Crystal record: RuCuO4 (P21/c)

The starting structure is a calculated one from the Alexandria database (agm003753093).

How was it computed?
Structure relaxed by r2SCAN in our DFT code. Also run on that structure: the hybrid HSE06 (our DFT code). Relaxed separately: PBEsol (our DFT code) and the machine-learned potential SevenNet-0.

Computing times, on virtual CPUs of a shared AMD EPYC server
Method | k-points | One run
r2SCAN (our DFT code) | 6×7×6 | 78 s on 1 CPU
r2SCAN (VASP) | 6×7×6 | not given
PBEsol (our DFT code) | 6×7×6 | 68 s on 1 CPU
r2SCAN (our DFT code, second run) | 6×7×6 | 55 s on 1 CPU
MS-PBEl (VASP) | 6×7×6 | not given
HSE06 (our DFT code) | 6×7×6 | 2.6 min on 6 CPUs
SevenNet-0 | n/a | under 1 s on 1 CPU
PBEsol+DMFT (w2dynamics) | 8×8×6 | not given
One run is the wall time to compute the 12-atom cell from scratch, at fixed geometry with those k-points, plus any analysis of its bands, orbitals and charges, which differs between methods. DMFT's k-points and times are for primitive cells, which can have fewer atoms, and one run covers its bands and all the iterations of its loop.

HSE06 tends to make a metal's bands too wide and its moments too large, so a GGA is often nearer to measurement. The density of states is a broadened average over interpolated bands, and can be 20% or more from the value at the Fermi level itself.

Where are the atoms?
data_RuCuO4
_symmetry_space_group_name_H-M 'P21/c'
_symmetry_Int_Tables_number 14
_cell_length_a 5.328
_cell_length_b 4.388
_cell_length_c 5.51
_cell_angle_alpha 90
_cell_angle_beta 110.49
_cell_angle_gamma 90
loop_
_atom_site_label
_atom_site_fract_x
_atom_site_fract_y
_atom_site_fract_z
O1 0.8284 0.2954 0.1277
O2 0.3476 0.224 0.175
Cu1 0 0 0
Ru1 0.5 0 0.5

What is known of its stability?
At 0 K, PBEsol finds no imaginary vibration at the zone centre.

What does the calculation predict?
Property | r2SCAN | HSE06 | PBEsol | SevenNet-0
Formation energy (eV/atom) | −0.831 | n/a | −0.793 | −0.712
Volume per atom (Å³) | 10.06 | n/a | 10.00 | 10.50
Bulk modulus (GPa) | n/a | n/a | 180 | 140
Density of states within 0.4 eV of E_F (states/eV per atom) | 0.61 | 0.30 | 0.65 | n/a
Shear modulus (GPa) | n/a | n/a | 74 | 38
Debye temperature from elasticity (K) | n/a | n/a | 528 | 385
Highest phonon at Γ (cm⁻¹) | n/a | n/a | 737 | 640

It has no band gap in r2SCAN, and the states at the Fermi level are mainly O p, Ru d and Cu d. It has none in HSE06 either. Dynamical mean-field theory (PBEsol+DMFT in w2dynamics; U = 9.4 eV and J = 0.98 eV on Cu d; U = 4.8 eV and J = 0.62 eV on Ru d; a static U of 8 eV on O p) describes the paramagnet at 600 K. Such results depend on U and J, and some true Mott insulators stay metals. The paramagnet is a Fermi liquid. It has a mass enhancement of 1.5 and no large unscreened d moment.